Relaxed structures: LiAuC2

In LiAuC2, one Au atom in 12 was replaced by Ag or Cd. All runs used one cell of 48 atoms, in which the atoms and the lattice relaxed.

LiAuC2 (P-6m2), relaxed in r2SCAN:
{"group": "P-6m2", "cell": {"a": 3.785, "c": 5.201}, "sites": [["Au", "1d", "1/3", "2/3", 0.5], ["C", "2h", "1/3", "2/3", 0.1191], ["Li", "1a", 0, 0, 0]]}

LiAuC2 (P-6m2), relaxed in r2SCAN+D3(BJ):
{"group": "P-6m2", "cell": {"a": 3.725, "c": 5.194}, "sites": [["Au", "1d", "1/3", "2/3", 0.5], ["C", "2h", "1/3", "2/3", 0.1192], ["Li", "1a", 0, 0, 0]]}

Ag substituting for Au in LiAuC2 (P-6m2), 1 in 12, relaxed in r2SCAN:
{"group": "R32", "cell": {"a": 13.103, "c": 15.631}, "sites": [["Ag", "3b", 0, 0, 0.5], ["Au", "6c", 0, 0, 0.1656], ["Au", "9e", 0, 0.5, 0.5], ["Au", "18f", 0.0005, 0.5004, 0.1667], ["C", "6c", 0, 0, 0.0396], ["C", "6c", 0, 0, 0.2915], ["C", "6c", 0, 0, 0.3707], ["C", "18f", 0.0001, 0.5, 0.373], ["C", "18f", 0.0002, 0.5004, 0.0397], ["C", "18f", 0.0003, 0.5002, 0.2937], ["Li", "9d", 0, 0.3335, 0], ["Li", "9d", 0, 0.8333, 0], ["Li", "18f", 0, 0.8341, 0.3331]]}

Ag substituting for Au in LiAuC2 (P-6m2), 1 in 12, relaxed in PBEsol:
{"group": "R32", "cell": {"a": 12.994, "c": 15.571}, "sites": [["Ag", "3a", 0, 0, 0], ["Au", "6c", 0, 0, 0.3342], ["Au", "9d", 0, 0.5, 0], ["Au", "18f", 0.0001, 0.5002, 0.6667], ["C", "6c", 0, 0, 0.1285], ["C", "6c", 0, 0, 0.2084], ["C", "6c", 0, 0, 0.46], ["C", "18f", 0, 0.5, 0.8734], ["C", "18f", 0.0001, 0.5003, 0.54], ["C", "18f", 0.0001, 0.5001, 0.7933], ["Li", "9e", 0, 0.3335, 0.5], ["Li", "9e", 0, 0.8334, 0.5], ["Li", "18f", 0.0001, 0.834, 0.1664]]}

Ag substituting for Au in LiAuC2 (P-6m2), 1 in 12, relaxed in r2SCAN+D3(BJ):
{"group": "R32", "cell": {"a": 12.898, "c": 15.609}, "sites": [["Ag", "3a", 0, 0, 0], ["Au", "6c", 0, 0, 0.3344], ["Au", "9d", 0, 0.5, 0], ["Au", "18f", 0.0003, 0.5003, 0.6667], ["C", "6c", 0, 0, 0.1293], ["C", "6c", 0, 0, 0.2084], ["C", "6c", 0, 0, 0.4604], ["C", "18f", 0, 0.5, 0.873], ["C", "18f", 0.0001, 0.5003, 0.5397], ["C", "18f", 0.0001, 0.5001, 0.7937], ["Li", "9e", 0, 0.3335, 0.5], ["Li", "9e", 0, 0.8334, 0.5], ["Li", "18f", 0, 0.8341, 0.1667]]}

Cd substituting for Au in LiAuC2 (P-6m2), 1 in 12, relaxed in r2SCAN:
{"group": "C2", "cell": {"a": 12.863, "b": 12.949, "c": 9.151, "beta": 91.39}, "sites": [["Au", "2a", 0, 0.8379, 0], ["Au", "4c", 0.0823, 0.0902, 0.8358], ["Au", "4c", 0.0828, 0.5831, 0.834], ["Au", "4c", 0.1645, 0.3344, 0.6711], ["Au", "4c", 0.1652, 0.8405, 0.6679], ["Au", "4c", 0.2487, 0.0836, 0.5024], ["C", "4c", 0.0379, 0.3355, 0.5433], ["C", "4c", 0.0394, 0.8394, 0.5404], ["C", "4c", 0.0443, 0.0894, 0.2921], ["C", "4c", 0.0445, 0.5838, 0.292], ["C", "4c", 0.1228, 0.0854, 0.3734], ["C", "4c", 0.1244, 0.5837, 0.3709], ["C", "4c", 0.1262, 0.837, 0.1284], ["C", "4c", 0.1295, 0.3219, 0.128], ["C", "4c", 0.2075, 0.8344, 0.2041], ["C", "4c", 0.2086, 0.3337, 0.2061], ["C", "4c", 0.2098, 0.5829, 0.9606], ["C", "4c", 0.2102, 0.0866, 0.961], ["Cd", "2a", 0, 0.277, 0], ["Li", "2b", 0, 0.0057, 0.5], ["Li", "2b", 0, 0.5034, 0.5], ["Li", "4c", 0.0846, 0.7526, 0.3359], ["Li", "4c", 0.1017, 0.253, 0.3558], ["Li", "4c", 0.164, 0.4987, 0.1628], ["Li", "4c", 0.1708, 0.0025, 0.172], ["Li", "4c", 0.2299, 0.7505, 0.9863]]}

Cd substituting for Au in LiAuC2 (P-6m2), 1 in 12, relaxed in PBEsol:
{"group": "C2", "cell": {"a": 12.788, "b": 12.839, "c": 9.084, "beta": 91.06}, "sites": [["Au", "2b", 0, 0.338, 0.5], ["Au", "4c", 0.0824, 0.5897, 0.3357], ["Au", "4c", 0.083, 0.0831, 0.3334], ["Au", "4c", 0.1644, 0.8335, 0.1713], ["Au", "4c", 0.1651, 0.3413, 0.1686], ["Au", "4c", 0.2483, 0.5824, 0.0033], ["C", "4c", 0.038, 0.8346, 0.0441], ["C", "4c", 0.0396, 0.3397, 0.041], ["C", "4c", 0.044, 0.5892, 0.7917], ["C", "4c", 0.0441, 0.0835, 0.7917], ["C", "4c", 0.123, 0.5847, 0.8742], ["C", "4c", 0.1249, 0.0829, 0.8708], ["C", "4c", 0.1257, 0.3368, 0.6283], ["C", "4c", 0.129, 0.8204, 0.6274], ["C", "4c", 0.208, 0.3337, 0.7043], ["C", "4c", 0.2088, 0.8337, 0.7058], ["C", "4c", 0.2095, 0.0825, 0.46], ["C", "4c", 0.2098, 0.5862, 0.4607], ["Cd", "2b", 0, 0.7763, 0.5], ["Li", "2a", 0, 0.0026, 0], ["Li", "2a", 0, 0.5057, 0], ["Li", "4c", 0.0853, 0.2521, 0.837], ["Li", "4c", 0.104, 0.7524, 0.8576], ["Li", "4c", 0.1637, 0.9979, 0.6622], ["Li", "4c", 0.1714, 0.5021, 0.6728], ["Li", "4c", 0.2283, 0.25, 0.4846]]}

Cd substituting for Au in LiAuC2 (P-6m2), 1 in 12, relaxed in r2SCAN+D3(BJ):
{"group": "C2", "cell": {"a": 12.769, "b": 12.775, "c": 9.045, "beta": 90.5}, "sites": [["Au", "2b", 0, 0.3378, 0.5], ["Au", "4c", 0.083, 0.083, 0.3332], ["Au", "4c", 0.0832, 0.5888, 0.3344], ["Au", "4c", 0.164, 0.8338, 0.1721], ["Au", "4c", 0.165, 0.3407, 0.1683], ["Au", "4c", 0.2485, 0.583, 0.0025], ["C", "4c", 0.0375, 0.8348, 0.0439], ["C", "4c", 0.0393, 0.3389, 0.0407], ["C", "4c", 0.0439, 0.5887, 0.7925], ["C", "4c", 0.0444, 0.0838, 0.7925], ["C", "4c", 0.1226, 0.5847, 0.8735], ["C", "4c", 0.1245, 0.0832, 0.8709], ["C", "4c", 0.1261, 0.3366, 0.6285], ["C", "4c", 0.1294, 0.8223, 0.628], ["C", "4c", 0.2078, 0.3338, 0.7035], ["C", "4c", 0.2086, 0.8343, 0.706], ["C", "4c", 0.2097, 0.0824, 0.4603], ["C", "4c", 0.2107, 0.5858, 0.4603], ["Cd", "2b", 0, 0.7765, 0.5], ["Li", "2a", 0, 0.0026, 0], ["Li", "2a", 0, 0.5047, 0], ["Li", "4c", 0.0857, 0.252, 0.8372], ["Li", "4c", 0.1033, 0.7524, 0.8567], ["Li", "4c", 0.1614, 0.9979, 0.6608], ["Li", "4c", 0.1706, 0.5019, 0.6717], ["Li", "4c", 0.2293, 0.2499, 0.4849]]}
